Relaxed structures: Li2SOH2

In Li2SOH2, every Li atom was replaced by Cu or Ag. Each began in the structure of Li2SOH2, and the atoms and the lattice relaxed within its symmetry.

Li2SOH2 (Pmn21), relaxed in PBEsol (our DFT code):
{"group": "Pmn2_1", "cell": {"a": 5.508, "b": 4.554, "c": 5.141}, "sites": [["H", "2a", 0, 0.2354, 0.1496], ["H", "2a", 0, 0.6665, 0.491], ["Li", "4b", 0.2472, 0.8526, 0.9896], ["O", "2a", 0, 0.0342, 0.2174], ["S", "2a", 0, 0.5141, 0.719]]}

Li2SOH2 (Pmn21), relaxed in B3LYP (our DFT code):
{"group": "Pmn2_1", "cell": {"a": 5.543, "b": 4.842, "c": 5.129}, "sites": [["H", "2a", 0, 0.2096, 0.1369], ["H", "2a", 0, 0.6565, 0.4963], ["Li", "4b", 0.247, 0.8394, 0.9926], ["O", "2a", 0, 0.0295, 0.2172], ["S", "2a", 0, 0.5149, 0.7207]]}

Li2SOH2 (Pmn21), relaxed in WC (SIESTA) (doubtful: it relaxed to a cell whose proportions differ from the given one's by over 8%):
{"group": "Pmn2_1", "cell": {"a": 5.681, "b": 4.219, "c": 5.316}, "sites": [["H", "2a", 0, 0.2678, 0.17], ["H", "2a", 0, 0.6686, 0.4923], ["Li", "4b", 0.2447, 0.8795, 0.9803], ["O", "2a", 0, 0.0392, 0.2143], ["S", "2a", 0, 0.5047, 0.7189]]}
